Computed properties of SrMg4AsP7 (P1)

SrMg4AsP7 was modelled from Ca5P8 (C2/m) by replacing 12.5% of the P by As in an ordered pattern, then replacing Ca by Sr, then replacing 80% of the Sr by Mg in an ordered pattern.

How was it computed?
The geometry is from r2SCAN (our DFT code, 500 eV cutoff). Single-point runs followed with the hybrid HSE06 (VASP).

Computing times, on virtual CPUs of a shared AMD EPYC server
Method | k-points | One run
r2SCAN (our DFT code) | 5×5×4 | 3 min on 1 CPU
HSE06 (VASP) | 3×3×2 | not given
DSH (VASP) | 3×3×2 | not given
One run is the wall time to compute the 13-atom cell from scratch, at fixed geometry with those k-points, plus any analysis of its bands, orbitals and charges, which differs between methods. One run of DSH (VASP) leaves out the run for its permittivity.

The formation energy's elemental references include orthorhombic P.

Where are the atoms?
data_SrMg4AsP7
_symmetry_space_group_name_H-M 'P1'
_symmetry_Int_Tables_number 1
_cell_length_a 6.561
_cell_length_b 6.636
_cell_length_c 7.295
_cell_angle_alpha 81.19
_cell_angle_beta 71.71
_cell_angle_gamma 60.38
loop_
_atom_site_label
_atom_site_fract_x
_atom_site_fract_y
_atom_site_fract_z
As1 0.7435 0.0223 0.7316
P1 0.2468 0.019 0.2674
P2 0.5525 0.9957 0.339
P3 0.445 0.9912 0.6613
P4 0.1117 0.3025 0.7484
P5 0.9109 0.6914 0.2681
P6 0.5766 0.307 0.2562
P7 0.4017 0.6843 0.7291
Mg1 0.0048 0.9931 0.0042
Mg2 0.3347 0.3205 0.0033
Sr1 0.6767 0.6422 0.9998
Mg3 0.1642 0.6805 0.4959
Mg4 0.8309 0.3503 0.4955

What does the calculation predict?
Property | Method and value
Band gap (eV) | r2SCAN gives 1.12, HSE06 gives 1.44
Formation energy (eV/atom) | r2SCAN gives −0.602
Volume per atom (Å³) | r2SCAN gives 20.17

In r2SCAN the gap is indirect; the valence edge is mainly P p and As p. PBEsol in our DFT code disagrees on the band gap, giving 0.68 eV.

What is known of its stability?
At 0 K, r2SCAN finds no imaginary vibration at the zone centre. Its r2SCAN energy of mixing from Sr5AsP7 and Mg5AsP7 in the Cm structure is +13 meV/atom.